Relaxed structures from a DFT study of interstitial Mo in Te (P3121)

They can include metastable forms and reference structures, such as a clean host or a free molecule. Learned potentials proposed many of the starting structures, and made any amorphous part.

A periodic cell (MoTe54, charge -3, atomic moments summing to 2.2 μB), relaxed in r2SCAN+rVV10:
55
Lattice="-13.4167 0 0 -6.7084 -11.6192 0 -6.7084 3.8731 11.8911" pbc="T T T"
Te -5.08 -8.741 0.029
Te -0.652 -1.028 0.009
Te -5.036 -0.934 0.009
Te -14.249 -9.096 0.057
Te -9.485 -8.729 0.059
Te -9.732 -3.827 1.668
Te -5.304 -3.839 1.906
Te -7.711 0.161 1.944
Te -16.624 -7.695 2.018
Te -12.239 -7.693 1.996
Te -7.663 -7.624 1.987
Te -14.382 -3.86 2
Te -12.242 0.1 2.031
Te -3.24 0.102 2.033
Te -7.117 -2.487 3.74
Te -18.463 -6.612 3.93
Te -9.56 -6.51 3.867
Te -11.991 -2.695 3.904
Te -9.536 0.955 3.916
Te -14.031 -6.764 3.958
Te -16.209 -2.828 3.951
Te -4.983 1.127 3.997
Te -14.06 1.152 3.995
Mo -9.449 -3.687 4.265
Te -7.608 -5.201 5.841
Te -11.637 -4.757 5.879
Te -9.641 -1.347 5.893
Te -23.172 -9.077 6.027
Te -14.075 -8.927 6.01
Te -18.542 -8.76 5.953
Te -16.268 -4.947 5.983
Te -18.567 -1.242 6.081
Te -14.198 -0.999 6.064
Te -12.233 -7.74 7.944
Te -19.164 -3.896 7.916
Te -12.224 0.077 7.938
Te -21.368 -7.888 7.958
Te -16.731 -7.64 7.953
Te -14.458 -3.789 7.992
Te -16.712 -0.149 8
Te -7.593 0.084 8.047
Te -9.856 -3.721 8.091
Te -23.09 -6.756 9.875
Te -14.017 -6.663 9.875
Te -18.509 -6.528 9.879
Te -20.873 -2.85 9.916
Te -16.265 -2.719 9.929
Te -11.792 -2.708 9.931
Te -18.599 0.902 9.93
Te -9.497 1.088 9.862
Te -13.996 1.178 9.859
Te -16.487 2.524 11.798
Te -18.759 -1.413 11.878
Te -22.943 -1.117 11.887
Te -13.805 -1.059 11.854

A periodic cell (MoTe54, charge -4), relaxed in r2SCAN+rVV10:
55
Lattice="-13.4167 0 0 -6.7084 -11.6192 0 -6.7084 3.8731 11.8911" pbc="T T T"
Te -16.447 -5.287 0.029
Te -5.231 -0.867 0.083
Te -14.117 -1.457 0.164
Te -14.521 -3.973 1.934
Te -7.523 0.053 1.911
Te -16.669 -7.825 1.974
Te -12.229 -7.695 1.966
Te -7.611 -7.7 2.001
Te -9.967 -3.823 1.962
Te -5.468 -3.79 2.002
Te -12.02 -0.103 2.002
Te -3.037 0.054 2.04
Te -13.986 -6.548 3.841
Te -9.376 1.238 3.797
Te -9.453 -6.665 3.893
Te -16.434 -2.891 3.918
Te -11.811 -2.752 3.887
Te -7.289 -2.672 3.864
Te -14.009 0.788 3.899
Te -4.952 1.145 3.867
Te -18.455 -6.949 3.98
Te -18.297 -1.129 5.825
Te -9.531 -8.837 5.881
Te -16.391 -5.085 5.852
Te -11.885 -5.017 5.884
Te -7.338 -4.896 5.909
Te -14.116 -1.382 5.881
Te -9.481 -0.725 6.01
Te -18.556 -9.246 6.09
Te -14.254 -8.976 6.093
Mo -9.596 1.569 7.723
Te -16.459 -0.036 7.806
Te -21.116 -7.711 7.934
Te -10.078 -3.852 7.878
Te -18.98 -3.846 7.901
Te -14.399 -3.784 7.874
Te -12.218 -7.736 7.992
Te -7.418 -0.091 7.984
Te -11.991 0.154 8.08
Te -16.473 -7.417 8.198
Te -16.193 -2.8 9.828
Te -20.786 -2.71 9.83
Te -18.396 1.026 9.804
Te -22.951 -6.628 9.862
Te -11.787 -2.78 9.855
Te -14.057 1.2 9.896
Te -13.859 -6.654 9.984
Te -18.606 -6.537 9.972
Te -9.642 1.288 10.294
Te -20.854 -4.962 11.836
Te -14.009 -0.939 11.846
Te -16.318 2.799 11.811
Te -25.372 -5.281 11.875
Te -16.195 -4.873 11.881
Te -18.456 -1.097 11.874

A periodic cell (MoTe54, charge -4), relaxed in r2SCAN+rVV10:
55
Lattice="-13.4167 0 0 -6.7084 -11.6192 0 -6.7084 3.8731 11.8911" pbc="T T T"
Te -9.472 -8.745 0.043
Te -9.802 -1.252 0.049
Te -14.227 -9.014 0.105
Te -18.579 -8.873 0.056
Te -16.333 -5.166 0.098
Te -11.941 -5.118 0.078
Te -14.027 -1.158 0.091
Te -12.37 -7.664 1.94
Te -5.405 -3.718 1.85
Te -16.782 -7.695 2.006
Te -7.597 -7.686 2.008
Te -10 -3.926 1.95
Te -14.485 -3.829 2.03
Te -12.109 -0.103 2.013
Te -7.702 0.056 1.981
Te -3.191 0.144 1.999
Te -7.261 -2.546 3.641
Te -9.579 1.229 3.837
Te -14.166 -6.605 3.931
Te -9.427 -6.626 3.926
Te -11.911 -2.881 3.854
Te -4.907 1.241 3.926
Te -18.544 -6.606 4.013
Te -16.264 -2.788 3.978
Te -13.861 0.988 4.028
Te -9.503 -1.331 5.533
Te -14.104 -8.834 5.923
Te -11.956 -5.057 5.859
Te -7.282 -4.935 5.868
Te -22.934 -8.779 6.02
Te -16.346 -5.04 5.953
Te -13.938 -1.192 5.995
Te -18.374 -0.915 6.002
Te -18.504 -9.049 6.095
Te -9.826 -4.106 7.732
Te -18.988 -3.7 7.791
Te -11.842 -0.044 7.846
Te -7.348 0.3 7.836
Te -12.242 -7.601 7.939
Te -14.386 -3.793 7.931
Te -16.725 -7.631 7.958
Te -21.198 -7.689 8.053
Mo -9.456 -1.46 8.055
Te -16.464 0.206 8.109
Te -20.875 -2.628 9.709
Te -11.545 -2.52 9.726
Te -9.424 0.861 9.759
Te -18.484 -6.56 9.891
Te -13.937 -6.614 9.93
Te -16.159 -2.76 9.88
Te -14.042 1.349 9.949
Te -18.32 1.206 10.044
Te -23.013 -6.653 10.054
Te -13.975 -0.874 11.781
Te -11.797 2.877 11.863

A periodic cell (MoTe54, charge +2, atomic moments summing to 1.7 μB), relaxed in r2SCAN+rVV10:
55
Lattice="-13.4167 0 0 -6.7084 -11.6192 0 -6.7084 3.8731 11.8911" pbc="T T T"
Te -18.507 -8.836 0.035
Te -9.656 -8.818 0.007
Te -7.419 -4.915 0.006
Te -14.065 -1.121 0.021
Te -9.536 -1.032 0.005
Te -14.017 -8.737 0.065
Te -14.389 -3.974 1.798
Te -9.947 -3.965 1.89
Te -7.76 -7.838 1.978
Te -16.796 -7.729 2.009
Te -12.172 -7.656 1.983
Te -5.639 -3.881 1.99
Te -12.236 -0.045 1.978
Te -7.752 0.085 2
Te -3.355 0.082 1.974
Te -16.144 -2.936 3.799
Te -18.669 -6.814 3.918
Te -9.524 -6.782 3.919
Te -14.076 -6.462 3.933
Te -14.002 0.936 3.914
Te -9.538 1.123 3.935
Te -5.089 1.131 3.929
Te -11.658 -2.83 4.004
Te -7.327 -2.812 3.955
Mo -13.984 -3.699 5.537
Te -16.363 -4.991 5.816
Te -5.098 -1.014 5.921
Te -18.57 -8.878 5.962
Te -9.585 -8.826 5.959
Te -14.045 -8.617 5.964
Te -7.362 -4.907 5.978
Te -9.504 -0.942 5.983
Te -11.561 -4.903 6.052
Te -14.095 -1.026 6.138
Te -21.18 -7.738 7.938
Te -16.771 -7.742 7.92
Te -12.255 -7.669 7.944
Te -18.943 -3.835 7.934
Te -16.793 0.036 7.949
Te -7.698 0.117 7.907
Te -9.795 -3.708 8.087
Te -12.092 0.022 8.073
Te -14.233 -3.944 8.214
Te -9.531 1.085 9.845
Te -22.916 -6.69 9.914
Te -18.552 -6.694 9.884
Te -14.051 -6.733 9.936
Te -20.671 -2.769 9.908
Te -16.335 -2.815 9.907
Te -18.49 1.092 9.909
Te -13.992 1.09 9.89
Te -11.625 -2.736 9.977
Te -18.46 -1.129 11.842
Te -9.585 -1.131 11.815
Te -11.846 2.854 11.886

A periodic cell (MoTe54), relaxed in r2SCAN+rVV10:
55
Lattice="-13.4167 0 0 -6.7084 -11.6192 0 -6.7084 3.8731 11.8911" pbc="T T T"
Te -9.533 -8.803 0.041
Te -7.313 -4.951 0.018
Te -9.535 -0.7 0.046
Te -14.115 -9.012 0.134
Te -11.826 -4.98 0.05
Te -18.586 -9.058 0.189
Mo -16.309 -9.949 1.709
Te -7.493 -0.062 1.916
Te -3.165 -0.046 1.94
Te -7.76 -7.691 2.033
Te -5.538 -3.851 2.017
Te -14.453 -3.823 1.982
Te -10.027 -3.85 1.993
Te -12.265 -7.722 2.097
Te -12.091 0.068 2.119
Te -16.627 -7.391 2.173
Te -16.227 -2.78 3.944
Te -7.328 -2.719 3.928
Te -4.985 1.003 3.901
Te -13.958 -6.639 4.009
Te -9.544 -6.641 3.951
Te -11.757 -2.822 3.976
Te -13.939 1.107 4.033
Te -18.624 -6.524 4.106
Te -9.634 1.37 4.255
Te -22.915 -8.802 5.935
Te -14.007 -8.852 6.03
Te -18.568 -8.655 6.03
Te -11.801 -4.974 5.983
Te -7.394 -4.879 5.963
Te -16.237 -4.838 5.988
Te -9.577 -1.205 6.029
Te -18.47 -1.09 5.971
Te -13.982 -1.008 5.977
Te -21.062 -7.76 7.851
Te -9.95 -3.883 7.949
Te -7.732 -0.062 7.938
Te -12.149 -7.817 8.009
Te -16.592 -7.672 7.98
Te -19.021 -3.858 8.003
Te -14.415 -3.833 7.99
Te -16.698 -0.015 7.959
Te -12.12 -0.019 7.977
Te -22.829 -6.542 9.711
Te -13.987 -6.881 9.942
Te -18.409 -6.768 9.923
Te -20.783 -2.84 9.943
Te -16.217 -2.822 9.913
Te -18.512 1.003 9.928
Te -13.946 1.025 9.897
Te -9.601 0.98 9.854
Te -11.709 -3.025 10.033
Te -20.801 2.598 11.816
Te -11.616 2.665 11.832
Te -9.594 -1.095 11.865

A periodic cell (MoTe54, charge -2), relaxed in r2SCAN+rVV10:
55
Lattice="-13.4167 0 0 -6.7084 -11.6192 0 -6.7084 3.8731 11.8911" pbc="T T T"
Te -11.829 -4.948 0.031
Te -18.566 -9.157 0.09
Te -14.128 -9.059 0.149
Te -9.538 -0.657 0.083
Mo -16.317 -9.983 1.774
Te -3.033 -0.07 1.907
Te -7.708 -7.734 2
Te -14.451 -3.805 1.96
Te -10.018 -3.816 1.983
Te -5.567 -3.832 2.001
Te -12.206 -7.726 2.071
Te -7.41 0.035 2.136
Te -11.953 0.137 2.147
Te -16.627 -7.414 2.188
Te -9.517 -6.707 3.944
Te -16.217 -2.79 3.931
Te -11.76 -2.775 3.943
Te -4.933 1.027 3.916
Te -13.904 -6.656 3.998
Te -7.324 -2.745 3.953
Te -13.991 1.124 3.967
Te -18.613 -6.569 4.12
Te -9.532 1.38 4.341
Te -9.595 -8.875 5.865
Te -13.96 -8.876 6.025
Te -18.633 -8.682 6.048
Te -11.84 -4.994 5.97
Te -7.426 -4.951 5.98
Te -16.23 -4.852 5.969
Te -18.481 -1.07 5.987
Te -14.013 -0.96 5.953
Te -9.635 -1.226 6.054
Te -21.019 -7.769 7.873
Te -7.776 -0.053 7.947
Te -12.076 -7.784 8.032
Te -16.471 -7.691 7.994
Te -19.011 -3.858 7.986
Te -10.006 -3.884 7.954
Te -14.376 -3.812 7.979
Te -16.693 0.03 7.976
Te -12.17 0.071 7.992
Te -22.84 -6.564 9.75
Te -14.045 -6.923 9.921
Te -18.345 -6.774 9.893
Te -20.768 -2.88 9.947
Te -16.212 -2.826 9.886
Te -9.69 0.973 9.867
Te -18.565 1.054 9.939
Te -14.024 1.151 9.875
Te -11.816 -3.006 9.969
Te -9.686 -1.129 11.813
Te -11.639 2.711 11.846
Te -16.242 -4.972 11.886
Te -14.051 -1.015 11.881
Te -20.849 2.53 11.876

A periodic cell (MoTe54, charge -2), relaxed in r2SCAN+rVV10:
55
Lattice="-13.4167 0 0 -6.7084 -11.6192 0 -6.7084 3.8731 11.8911" pbc="T T T"
Te -5.087 -8.742 0.007
Te -16.196 -4.989 0.013
Te -9.753 -1.352 0.027
Te -0.643 -1.074 0.027
Te -9.482 -8.732 0.051
Te -9.685 -3.901 1.756
Te -12.382 -7.776 1.898
Te -5.232 -3.802 1.925
Te -7.825 0.105 1.909
Te -16.643 -7.679 1.988
Te -7.696 -7.646 1.962
Te -14.337 -3.846 2.02
Te -3.246 0.093 2.015
Te -12.259 0.06 2.058
Te -7.072 -2.497 3.745
Te -14.021 -6.744 3.93
Te -18.42 -6.627 3.926
Te -9.575 -6.578 3.851
Te -16.162 -2.775 3.942
Te -9.541 1.041 3.899
Te -5.042 1.128 3.94
Te -11.91 -2.749 4.006
Te -14.058 1.123 4.01
Mo -9.335 -3.725 4.339
Te -7.537 -5.208 5.89
Te -11.599 -4.819 5.938
Te -9.701 -1.403 5.866
Te -14.105 -8.953 5.982
Te -18.485 -8.766 5.972
Te -16.241 -4.912 5.981
Te -5.183 -1.173 5.98
Te -14.188 -0.98 6.048
Te -23.18 -9.04 6.087
Te -19.205 -3.828 7.799
Te -12.272 -7.762 7.949
Te -16.683 -7.645 7.944
Te -7.691 0.05 7.941
Te -21.408 -7.897 7.992
Te -14.493 -3.78 7.986
Te -16.759 -0.104 8.011
Te -12.266 0.093 7.961
Te -9.884 -3.719 8.122
Te -23.117 -6.667 9.88
Te -14.02 -6.685 9.89
Te -18.476 -6.572 9.856
Te -20.858 -2.78 9.877
Te -16.318 -2.722 9.91
Te -9.453 1.069 9.85
Te -14.015 1.194 9.896
Te -11.803 -2.664 9.954
Te -18.539 0.931 9.97
Te -21 -5.204 11.877
Te -18.753 -1.39 11.886
Te -13.75 -0.997 11.886
Te -11.712 2.927 11.887

A periodic cell (MoTe54, charge -2, atomic moments summing to 1.5 μB), relaxed in r2SCAN+rVV10:
55
Lattice="-13.4167 0 0 -6.7084 -11.6192 0 -6.7084 3.8731 11.8911" pbc="T T T"
Te -9.526 -8.821 0.005
Te -11.84 -4.974 0.012
Te -7.335 -4.917 0.009
Te -9.483 -0.72 0.041
Te -18.576 -9.202 0.144
Te -14.147 -8.943 0.161
Mo -16.352 -10.002 1.767
Te -3.092 -0.045 1.925
Te -7.7 -7.72 2.013
Te -14.447 -3.812 1.965
Te -10.046 -3.844 1.982
Te -5.564 -3.828 1.997
Te -7.462 -0.011 2.018
Te -12.204 -7.711 2.091
Te -12.011 0.082 2.143
Te -16.536 -7.369 2.278
Te -9.514 -6.659 3.936
Te -16.217 -2.816 3.929
Te -7.345 -2.703 3.921
Te -4.944 1.017 3.908
Te -11.754 -2.798 3.965
Te -13.956 1.118 3.997
Te -13.84 -6.631 4.064
Te -18.63 -6.545 4.072
Te -9.576 1.377 4.351
Te -9.555 -8.805 5.914
Te -7.416 -4.902 5.946
Te -18.632 -8.626 6.047
Te -11.859 -5.104 5.954
Te -16.219 -4.872 5.969
Te -9.648 -1.275 6.033
Te -18.465 -1.074 5.979
Te -14.002 -0.973 5.956
Te -14.014 -8.966 6.093
Te -21.049 -7.724 7.87
Te -7.788 -0.042 7.914
Te -12.12 -7.789 8.031
Te -16.556 -7.674 7.997
Te -9.981 -3.88 7.959
Te -19.003 -3.833 7.969
Te -14.374 -3.833 7.976
Te -16.685 0.037 7.961
Te -12.154 0.041 7.976
Te -22.844 -6.496 9.751
Te -14.069 -6.936 9.919
Te -18.409 -6.71 9.9
Te -20.722 -2.777 9.904
Te -16.188 -2.826 9.892
Te -9.679 0.958 9.853
Te -18.523 1.057 9.902
Te -13.978 1.094 9.88
Te -11.756 -3.059 10.004
Te -20.844 2.526 11.842
Te -11.62 2.719 11.835
Te -9.662 -1.172 11.86

A periodic cell (MoTe54, charge -4), relaxed in r2SCAN+rVV10:
55
Lattice="-13.4167 0 0 -6.7084 -11.6192 0 -6.7084 3.8731 11.8911" pbc="T T T"
Te -16.249 -4.982 0.014
Te -0.66 -1.03 0.014
Te -9.493 -8.745 0.064
Te -9.704 -3.952 1.717
Te -7.562 -7.686 1.946
Te -7.718 0.164 1.939
Te -16.593 -7.665 2.019
Te -12.252 -7.717 1.966
Te -14.378 -3.856 2.01
Te -5.31 -3.749 1.974
Te -3.214 0.116 2.043
Te -12.158 0.051 2.06
Te -9.442 -6.59 3.831
Te -7.163 -2.408 3.781
Te -14.061 -6.812 3.933
Te -18.453 -6.64 3.928
Te -16.218 -2.8 3.949
Te -9.558 0.989 3.882
Te -12.02 -2.753 3.958
Te -14.003 1.106 4.014
Te -4.962 1.191 3.979
Mo -9.436 -3.722 4.281
Te -7.596 -5.264 5.795
Te -11.636 -4.804 5.812
Te -9.632 -1.425 5.851
Te -23.189 -9.06 6.043
Te -14.101 -8.967 6.022
Te -18.529 -8.829 5.981
Te -16.304 -4.939 5.959
Te -18.601 -1.168 6.069
Te -14.187 -0.969 6.084
Te -19.232 -3.826 7.828
Te -21.382 -7.902 8.006
Te -12.207 -7.663 7.981
Te -16.725 -7.624 7.958
Te -14.473 -3.75 7.993
Te -16.685 -0.105 8.008
Te -12.088 0.112 7.981
Te -9.876 -3.632 8.089
Te -7.549 0.176 8.085
Te -23.114 -6.667 9.882
Te -14.011 -6.665 9.903
Te -18.525 -6.552 9.885
Te -20.913 -2.799 9.865
Te -16.303 -2.739 9.926
Te -11.807 -2.617 9.933
Te -18.582 0.942 9.947
Te -9.533 1.109 9.865
Te -14.027 1.196 9.863
Te -16.535 2.306 11.806
Te -21.059 -5.329 11.888
Te -11.747 -4.837 11.882
Te -18.818 -1.494 11.859
Te -13.767 -1.006 11.86
Te -11.787 2.935 11.884

A periodic cell (MoTe54, charge -3, atomic moments summing to 0.7 μB), relaxed in r2SCAN+rVV10:
55
Lattice="-13.4167 0 0 -6.7084 -11.6192 0 -6.7084 3.8731 11.8911" pbc="T T T"
Te -9.769 -1.23 0.024
Te -14.174 -8.995 0.124
Te -18.571 -8.865 0.063
Te -9.477 -8.76 0.052
Te -16.308 -5.132 0.104
Te -11.938 -5.071 0.061
Te -14.024 -1.135 0.073
Te -5.424 -3.713 1.848
Te -12.364 -7.657 1.95
Te -10.038 -3.926 1.931
Te -16.792 -7.678 2.001
Te -7.599 -7.708 2.011
Te -14.512 -3.819 2.028
Te -12.15 -0.092 1.998
Te -7.726 0.088 1.976
Te -3.224 0.116 2.002
Te -7.258 -2.569 3.67
Te -11.926 -2.877 3.843
Te -9.426 -6.66 3.935
Te -14.149 -6.589 3.927
Te -9.548 1.243 3.859
Te -4.932 1.202 3.935
Te -18.532 -6.594 3.983
Te -16.252 -2.786 3.998
Te -13.861 0.975 4.017
Te -9.505 -1.328 5.536
Te -11.95 -5.042 5.838
Te -14.092 -8.822 5.927
Te -7.307 -4.899 5.909
Te -22.913 -8.782 6.006
Te -16.349 -5.018 5.962
Te -13.905 -1.192 5.994
Te -18.375 -0.907 6.009
Te -18.473 -9.052 6.095
Te -9.883 -4.087 7.76
Te -19.029 -3.707 7.849
Te -11.832 -0.037 7.836
Te -12.259 -7.608 7.913
Te -14.417 -3.814 7.936
Te -7.347 0.306 7.858
Te -21.155 -7.704 8.033
Te -16.72 -7.651 7.954
Mo -9.476 -1.446 8.046
Te -16.441 0.198 8.094
Te -20.895 -2.621 9.747
Te -11.583 -2.565 9.698
Te -9.404 0.88 9.773
Te -18.474 -6.59 9.886
Te -13.95 -6.616 9.908
Te -16.161 -2.779 9.896
Te -14.009 1.323 9.945
Te -22.981 -6.692 10.03
Te -18.289 1.199 10.017
Te -13.946 -0.888 11.78
Te -11.83 2.864 11.87

A periodic cell (MoTe54, charge +1, atomic moments summing to 0.9 μB), relaxed in r2SCAN+rVV10:
55
Lattice="-13.4167 0 0 -6.7084 -11.6192 0 -6.7084 3.8731 11.8911" pbc="T T T"
Te -14.017 -8.862 0.014
Te -11.753 -4.965 0.042
Te -2.932 -4.847 0.019
Te -5.386 -3.914 1.819
Te -7.79 -7.786 1.944
Te -16.628 -7.741 1.938
Te -12.163 -7.748 1.949
Te -7.708 0.053 1.907
Te -9.915 -3.888 1.982
Te -14.395 -3.821 1.96
Te -12.2 0.028 1.958
Te -3.375 -0.021 1.988
Te -7.193 -2.716 3.676
Te -9.558 -6.771 3.898
Te -18.396 -6.704 3.891
Te -13.898 -6.588 3.907
Te -16.185 -2.888 3.918
Te -11.685 -2.827 3.921
Te -13.992 1.028 3.905
Te -5.135 0.996 3.922
Te -9.447 1.1 3.888
Te -7.302 -4.71 5.798
Te -9.613 -8.885 5.916
Te -18.474 -8.809 5.905
Te -13.945 -8.683 5.902
Te -16.1 -5.026 5.885
Te -11.687 -4.901 5.925
Te -5.233 -1.309 5.946
Te -14.038 -1.087 5.91
Te -9.636 -1.004 6.028
Mo -7.655 -2.46 7.464
Te -18.816 -3.978 7.809
Te -21.228 -7.781 7.854
Te -16.726 -7.738 7.915
Te -12.171 -7.7 7.924
Te -14.396 -3.865 7.895
Te -16.878 -0.079 7.904
Te -12.305 0.016 7.915
Te -7.879 0.236 7.974
Te -9.911 -3.945 8.093
Te -18.526 -6.637 9.823
Te -16.225 -2.863 9.821
Te -14.109 1.051 9.823
Te -22.921 -6.759 9.88
Te -13.964 -6.651 9.866
Te -11.797 -2.696 9.944
Te -18.53 1.034 9.871
Te -9.722 1.191 10
Te -20.732 -2.545 10.081
Te -14.003 -1.094 11.779
Te -16.256 -4.983 11.854
Te -11.761 -4.881 11.86
Te -16.268 2.762 11.875
Te -11.849 2.842 11.866
Te -7.294 2.862 11.884

A periodic cell (MoTe54, charge +1, atomic moments summing to 2.4 μB), relaxed in r2SCAN+rVV10:
55
Lattice="-13.4167 0 0 -6.7084 -11.6192 0 -6.7084 3.8731 11.8911" pbc="T T T"
Te -14.01 -8.911 0.024
Te -11.737 -4.974 0.036
Te -2.958 -4.839 0.061
Te -5.434 -3.89 1.848
Te -7.781 -7.76 1.948
Te -7.746 0.023 1.913
Te -12.169 -7.787 1.955
Te -16.666 -7.707 1.952
Te -9.903 -3.865 1.971
Te -14.405 -3.815 1.961
Te -12.197 0.046 1.956
Te -3.326 -0.011 1.976
Te -7.22 -2.732 3.732
Te -18.416 -6.687 3.899
Te -9.571 -6.729 3.896
Te -13.954 -6.631 3.882
Te -16.194 -2.865 3.917
Te -11.705 -2.83 3.917
Te -13.996 1.043 3.9
Te -5.122 1.011 3.89
Te -9.497 1.098 3.876
Te -7.257 -4.742 5.849
Te -9.624 -8.854 5.898
Te -18.476 -8.812 5.903
Te -13.978 -8.719 5.869
Te -16.091 -4.998 5.875
Te -11.76 -4.933 5.851
Te -5.248 -1.267 5.947
Te -14.032 -1.071 5.906
Te -9.598 -1.02 5.975
Mo -7.527 -2.507 7.543
Te -21.25 -7.76 7.857
Te -16.706 -7.761 7.901
Te -12.2 -7.707 7.892
Te -18.73 -4.011 7.895
Te -14.369 -3.866 7.881
Te -16.858 -0.069 7.885
Te -12.289 0.03 7.901
Te -9.95 -3.811 8.022
Te -7.86 0.214 7.985
Te -18.49 -6.695 9.833
Te -13.97 -6.66 9.848
Te -16.195 -2.859 9.828
Te -14.089 1.063 9.808
Te -22.945 -6.714 9.85
Te -18.524 1.002 9.86
Te -11.778 -2.697 9.971
Te -9.715 1.175 10.008
Te -20.732 -2.618 10.185
Te -14.03 -1.084 11.783
Te -16.295 2.792 11.845
Te -16.241 -4.973 11.859
Te -11.774 -4.876 11.875
Te -11.823 2.796 11.864
Te -7.286 2.869 11.875

A periodic cell (MoTe117, charge +1, atomic moments summing to 0.8 μB), relaxed in r2SCAN+rVV10:
118
Lattice="11.1806 11.6192 5.9455 -11.1806 11.6192 -5.9455 -6.7084 11.6192 11.8911" pbc="T T T"
Te -10.021 11.6 -3.958
Te -7.38 12.702 -1.964
Te -9.582 16.525 -2
Te -5.096 16.566 -2.015
Te -5.122 8.895 -1.889
Te -7.322 18.315 -0.084
Te -0.62 6.676 -0.011
Te -5.081 6.773 0.026
Te -7.32 10.624 0.016
Te -9.596 14.455 0
Te -5.142 14.513 0.021
Te -0.613 14.483 0.015
Te -11.815 18.316 -0.02
Te -2.807 18.322 -0.033
Te -0.621 22.201 0.001
Te -3.012 10.706 0.141
Te -5.47 19.332 1.835
Te -9.985 19.35 1.912
Te -1.051 3.845 1.968
Te 3.386 3.848 1.969
Te 1.156 7.72 1.96
Te -3.259 7.758 1.994
Te -5.549 11.671 2.011
Te -1.102 11.67 2.037
Te 3.482 11.657 2.002
Te -12.23 15.495 1.975
Te -7.809 15.483 1.981
Te -3.277 15.485 1.972
Te 1.223 15.488 1.967
Te -1.002 19.337 1.955
Te -14.464 19.388 1.994
Te 3.432 19.391 1.993
Te -3.35 23.182 2.021
Te -7.245 20.485 3.712
Te -0.613 8.78 3.944
Te 3.866 8.786 3.899
Te 1.652 12.702 3.936
Te -9.611 16.53 3.941
Te -5.049 16.508 3.949
Te 3.883 16.582 3.938
Te -2.802 20.301 3.94
Te -11.707 20.429 3.922
Te -2.836 4.888 3.957
Te -5.059 8.813 3.97
Te -7.388 12.688 3.999
Te -2.883 12.69 4.025
Te 6.128 12.675 3.958
Te -0.565 16.525 3.959
Te 1.628 20.414 3.96
Te -5.135 24.218 3.975
Te -0.641 24.26 3.967
Te -7.326 18.512 5.802
Te 1.643 10.62 5.896
Te 6.1 10.57 5.913
Te -9.592 14.482 5.947
Te 3.905 14.504 5.921
Te -2.691 18.223 5.908
Te -11.716 18.404 5.924
Te -0.626 22.182 5.943
Te -7.257 26.165 5.902
Te -7.319 10.598 5.953
Te -2.839 10.584 5.976
Te -0.597 14.438 5.952
Te 8.325 14.375 5.985
Te -5.114 14.47 5.96
Te 1.669 18.336 5.962
Te -5.227 22.016 5.985
Te -14.023 22.21 5.956
Te -9.603 22.257 6.001
Te -2.855 26.07 5.951
Mo -7.734 20.707 7.559
Te 3.465 11.678 7.835
Te -5.452 19.265 7.818
Te -5.54 11.631 7.939
Te -1.045 11.636 7.934
Te -7.809 15.517 7.919
Te -3.311 15.477 7.942
Te 1.201 15.468 7.94
Te 5.699 15.511 7.906
Te -1 19.338 7.918
Te 3.439 19.385 7.942
Te -3.425 23.157 7.933
Te 1.142 23.23 7.926
Te -10.002 27.106 7.932
Te -5.501 27.136 7.928
Te -12.286 23.254 7.966
Te -7.925 23.405 7.995
Te -9.924 19.256 8.121
Te 1.713 12.755 9.788
Te -7.339 12.661 9.909
Te -2.847 12.665 9.914
Te -5.115 16.53 9.909
Te -0.61 16.519 9.925
Te 3.913 16.603 9.869
Te -2.847 20.363 9.872
Te 1.629 20.418 9.919
Te -5.131 24.256 9.919
Te -0.662 24.276 9.885
Te -7.299 28.174 9.901
Te -2.794 28.204 9.924
Te -5.079 32.041 9.912
Te -9.566 16.474 9.965
Te -9.751 24.395 10.078
Te -7.36 20.706 10.173
Te -5.108 14.419 11.9
Te -0.601 14.445 11.899
Te -2.834 18.297 11.869
Te 1.656 18.333 11.891
Te 6.122 18.357 11.896
Te -0.623 22.2 11.874
Te -2.798 26.107 11.888
Te -5.051 29.964 11.902
Te -5.048 22.23 11.956
Te -1.04 19.343 13.835
Te 3.439 19.363 13.867
Te 1.184 23.223 13.852
Te -1.025 27.131 13.868
Te 1.638 20.408 15.83
